Relaxed structures from a DFT study of β-Ga2O3 (C2/m) with F on 2.78% of the O sites (1.6×10²¹ cm⁻³); periodic array of neutral dopants, site beside 3 Ga (1 of them tetrahedral), at the undoped r2SCAN lattice

They can include metastable forms, forms that only their symmetry keeps from distorting, and reference structures, such as a clean host or a free molecule. Many lattices were held, and may come from another functional.

A doped cell (1 F, 24 Ga and 35 O atoms), relaxed in r2SCAN on the undoped crystal's lattice:
60
Lattice="4.7396 4.5596 5.6432 -4.7396 4.5596 -5.6432 -7.5168 4.5596 5.6385" pbc="T T T"
Ga -4.023 4.552 -3.986
O -3.552 4.573 -2.214
Ga -6.852 7.599 -1.652
O -5.843 6.077 -1.371
Ga -3.931 6.07 -1.021
O -2.026 3.04 -0.358
O -2.037 6.085 -0.344
O -8.17 7.599 -0.335
O -4.083 4.556 0.332
O -10.219 9.133 0.324
O -4.105 7.599 0.368
Ga -2.219 1.51 1.039
Ga -2.219 4.569 1.039
Ga -8.345 6.078 1.059
Ga -2.208 7.599 1.056
Ga -8.345 9.12 1.059
O -0.308 1.496 1.355
O -0.308 4.584 1.355
O -6.434 6.07 1.391
O -0.293 7.599 1.371
O -6.434 9.129 1.391
Ga -5.398 4.568 1.637
Ga 0.716 6.087 1.657
Ga -5.438 7.599 1.67
Ga 0.516 3.04 1.809
O -2.522 3.04 2.199
O -2.592 6.082 2.211
O -8.706 7.599 2.214
O -2.592 9.117 2.211
O -8.706 10.661 2.193
O -4.89 4.519 3.399
O 1.188 6.066 3.429
O -4.89 10.68 3.399
O 1.184 3.04 3.479
O -4.999 7.599 3.478
Ga -2.098 6.087 3.981
Ga -8.2 7.599 3.985
Ga -2.098 9.111 3.981
Ga -8.232 10.642 3.979
O -7.209 12.159 4.237
O -1.103 4.562 4.272
O -7.198 6.068 4.266
O -1.085 7.599 4.266
O -7.198 9.13 4.266
Ga -5.291 5.997 4.501
Ga -5.291 9.202 4.501
Ga 0.809 4.569 4.622
Ga 0.837 7.599 4.563
Ga -5.311 12.159 4.593
O 2.703 4.554 5.299
O -3.468 6.132 5.294
O -3.468 9.067 5.294
O 0.657 6.083 5.975
O -5.479 10.625 5.968
F -5.596 7.599 6.103
Ga -3.493 7.599 6.716
O -1.636 7.599 7.009
Ga -0.659 6.071 7.28
O -3.966 9.098 7.836
Ga -3.493 9.116 9.622

A doped cell (1 F, 24 Ga and 35 O atoms), relaxed in r2SCAN on the undoped crystal's lattice:
60
Lattice="4.7396 4.5596 5.6432 -4.7396 4.5596 -5.6432 -7.5168 4.5596 5.6385" pbc="T T T"
Ga -4.028 4.557 -3.975
O -3.513 4.566 -2.205
Ga -6.779 7.599 -1.676
O -5.818 6.066 -1.381
Ga -3.933 6.079 -1.031
Ga -9.913 7.599 -1.03
O -8.101 7.599 -0.351
O -2.023 3.04 -0.339
O -2.044 6.091 -0.327
O -10.224 9.088 0.324
O -4.089 4.555 0.351
O -4.099 7.599 0.356
Ga -8.318 6.08 1.034
Ga -8.318 9.118 1.034
Ga -2.205 1.526 1.065
Ga -2.205 4.554 1.065
Ga -2.216 7.599 1.076
O -0.288 7.599 1.334
O -0.294 1.517 1.389
O -0.294 4.562 1.389
O -6.425 6.073 1.379
O -6.425 9.126 1.379
Ga -5.428 4.551 1.649
Ga 0.71 3.04 1.675
Ga 0.712 6.082 1.668
Ga -5.43 7.599 1.663
O -2.58 3.04 2.218
O -2.582 6.076 2.213
O -8.689 7.599 2.194
O -2.582 9.123 2.213
O -8.722 10.651 2.164
O 1.2 3.04 3.45
O -5 4.534 3.438
O 1.226 6.073 3.439
O -4.972 7.599 3.439
O -5 10.664 3.438
Ga -8.374 10.532 3.928
Ga -2.087 6.086 3.978
Ga -8.221 7.599 3.974
Ga -2.087 9.113 3.978
F -7.324 12.159 4.221
O -1.078 4.573 4.262
O -7.241 6.061 4.257
O -1.072 7.599 4.254
O -7.241 9.138 4.257
Ga 0.807 4.56 4.612
Ga -5.327 6.074 4.586
Ga 0.838 7.599 4.596
Ga -5.327 9.125 4.586
O 2.695 4.548 5.316
O -3.432 6.071 5.275
O -3.432 9.127 5.275
O 0.651 6.085 5.994
O -5.497 7.599 5.974
O -5.485 10.67 5.967
Ga -3.601 7.599 6.632
O -1.711 7.599 7.03
Ga -0.689 6.088 7.292
O -3.982 9.107 7.807
Ga -3.634 9.226 9.572

A doped cell (1 F, 24 Ga and 35 O atoms), relaxed in r2SCAN on the undoped crystal's lattice:
60
Lattice="4.7396 4.5596 5.6432 -4.7396 4.5596 -5.6432 -7.5168 4.5596 5.6385" pbc="T T T"
Ga -4.007 4.552 -3.959
O -3.548 4.572 -2.178
Ga -6.842 7.596 -1.649
O -5.808 6.081 -1.409
Ga -3.962 5.989 -0.933
O -2.06 6.096 -0.369
O -2.029 3.036 -0.331
O -8.162 7.595 -0.341
O -4.111 7.597 0.282
O -10.22 9.123 0.349
O -4.104 4.535 0.386
Ga -8.339 6.071 1.047
Ga -2.18 7.597 1.038
Ga -8.339 9.117 1.046
Ga -2.215 1.519 1.073
Ga -2.217 4.553 1.074
O -0.306 1.499 1.406
O -0.307 4.577 1.404
O -6.426 6.075 1.367
O -0.281 7.598 1.398
O -6.426 9.116 1.367
Ga 0.643 3.038 1.471
Ga -5.45 4.55 1.69
Ga 0.73 6.084 1.683
Ga -5.426 7.596 1.651
O -2.568 3.036 2.22
O -2.58 6.088 2.195
O -8.718 7.595 2.201
O -2.581 9.105 2.195
O -8.716 10.641 2.206
F 1.189 3.04 3.33
O -4.939 4.546 3.445
O -4.932 7.596 3.416
O -4.938 10.646 3.445
O 1.192 6.061 3.464
Ga -2.09 6.079 3.971
Ga -8.231 7.595 3.965
Ga -2.091 9.112 3.972
Ga -8.216 10.629 3.976
O -1.068 4.55 4.233
O -7.217 6.083 4.277
O -1.08 7.596 4.263
O -7.217 9.108 4.276
O -7.223 12.154 4.272
Ga -5.292 6.071 4.57
Ga 0.825 7.596 4.598
Ga -5.293 9.121 4.57
Ga -5.317 12.155 4.613
Ga 0.779 4.644 4.707
O 2.68 4.537 5.274
O -3.414 6.073 5.288
O -3.415 9.118 5.288
O 0.636 6.1 6.029
O -5.461 7.596 5.955
O -5.48 10.627 5.993
Ga -3.589 7.595 6.687
O -1.697 7.595 7.027
Ga -0.709 6.08 7.333
O -3.973 9.108 7.85
Ga -3.474 9.12 9.62
